Relaxed structures: ZrSi2N4

A uniaxial stress strained ZrSi2N4 along [100]. Positive strain is tensile. Indices refer to the conventional cell of the ordered crystal (Pm). The atoms and the rest of the lattice relaxed, so that the only stress is the imposed one.

ZrSi2N4 (Pm), -2% uniaxial strain along [100], relaxed in PBE:
{"group": "Pm", "cell": {"a": 7.699, "b": 3.092, "c": 7.89, "beta": 113.62}, "sites": [["N", "1a", 0.2957, 0, 0.6588], ["N", "1a", 0.3181, 0, 0.2904], ["N", "1a", 0.765, 0, 0.0581], ["N", "1a", 0.9833, 0, 0.7318], ["N", "1b", 0.0294, 0.5, 0.3609], ["N", "1b", 0.3064, 0.5, 0.9734], ["N", "1b", 0.6235, 0.5, 0.6351], ["N", "1b", 0.6455, 0.5, 0.2924], ["Si", "1a", 0.174, 0, 0.4194], ["Si", "1a", 0.2254, 0, 0.8425], ["Si", "1b", 0.402, 0.5, 0.2217], ["Si", "1b", 0.7915, 0.5, 0.1747], ["Zr", "1a", 0.5905, 0, 0.7714], ["Zr", "1b", 0.8496, 0.5, 0.5695]]}

ZrSi2N4 (Pm), -1% uniaxial strain along [100], relaxed in PBE:
{"group": "Pm", "cell": {"a": 7.778, "b": 3.089, "c": 7.876, "beta": 113.84}, "sites": [["N", "1a", 0.295, 0, 0.657], ["N", "1a", 0.3189, 0, 0.291], ["N", "1a", 0.762, 0, 0.058], ["N", "1a", 0.9869, 0, 0.7308], ["N", "1b", 0.0282, 0.5, 0.3587], ["N", "1b", 0.3081, 0.5, 0.9731], ["N", "1b", 0.6271, 0.5, 0.6392], ["N", "1b", 0.6455, 0.5, 0.2936], ["Si", "1a", 0.1723, 0, 0.417], ["Si", "1a", 0.2267, 0, 0.8416], ["Si", "1b", 0.4034, 0.5, 0.2226], ["Si", "1b", 0.7898, 0.5, 0.175], ["Zr", "1a", 0.5868, 0, 0.771], ["Zr", "1b", 0.8493, 0.5, 0.5713]]}

ZrSi2N4 (Pm), +1% uniaxial strain along [100], relaxed in PBE:
{"group": "Pm", "cell": {"a": 7.855, "b": 3.085, "c": 7.935, "beta": 114.43}, "sites": [["N", "1a", 0.0578, 0, 0.7557], ["N", "1a", 0.2925, 0, 0.3211], ["N", "1a", 0.6538, 0, 0.2938], ["N", "1a", 0.7288, 0, 0.993], ["N", "1b", 0.2958, 0.5, 0.6455], ["N", "1b", 0.3537, 0.5, 0.0266], ["N", "1b", 0.6471, 0.5, 0.6338], ["N", "1b", 0.9727, 0.5, 0.3109], ["Si", "1a", 0.4124, 0, 0.1695], ["Si", "1a", 0.84, 0, 0.2289], ["Si", "1b", 0.1758, 0.5, 0.7866], ["Si", "1b", 0.2244, 0.5, 0.4059], ["Zr", "1a", 0.7698, 0, 0.5804], ["Zr", "1b", 0.5753, 0.5, 0.8484]]}

ZrSi2N4 (Pm), +2% uniaxial strain along [100], relaxed in PBE:
{"group": "Pm", "cell": {"a": 7.847, "b": 3.083, "c": 8.014, "beta": 114.79}, "sites": [["N", "1a", 0.0579, 0, 0.7524], ["N", "1a", 0.2934, 0, 0.3224], ["N", "1a", 0.6524, 0, 0.2931], ["N", "1a", 0.7277, 0, 0.9956], ["N", "1b", 0.297, 0.5, 0.6458], ["N", "1b", 0.3508, 0.5, 0.0262], ["N", "1b", 0.6512, 0.5, 0.6368], ["N", "1b", 0.9725, 0.5, 0.3119], ["Si", "1a", 0.41, 0, 0.1683], ["Si", "1a", 0.8392, 0, 0.2299], ["Si", "1b", 0.1763, 0.5, 0.7852], ["Si", "1b", 0.2252, 0.5, 0.4071], ["Zr", "1a", 0.7691, 0, 0.5776], ["Zr", "1b", 0.5775, 0.5, 0.8477]]}

ZrSi2N4 (Pm), +2% uniaxial strain along [100], other dimensions held, relaxed in PBE:
{"group": "Pm", "cell": {"a": 7.891, "b": 3.087, "c": 8.014, "beta": 114.54}, "sites": [["N", "1a", 0.059, 0, 0.7537], ["N", "1a", 0.2923, 0, 0.3217], ["N", "1a", 0.6523, 0, 0.2939], ["N", "1a", 0.7252, 0, 0.9948], ["N", "1b", 0.2969, 0.5, 0.6453], ["N", "1b", 0.3519, 0.5, 0.0266], ["N", "1b", 0.6536, 0.5, 0.6377], ["N", "1b", 0.9715, 0.5, 0.3109], ["Si", "1a", 0.411, 0, 0.1691], ["Si", "1a", 0.8376, 0, 0.2289], ["Si", "1b", 0.1773, 0.5, 0.7861], ["Si", "1b", 0.2235, 0.5, 0.4061], ["Zr", "1a", 0.7715, 0, 0.5787], ["Zr", "1b", 0.5764, 0.5, 0.8465]]}
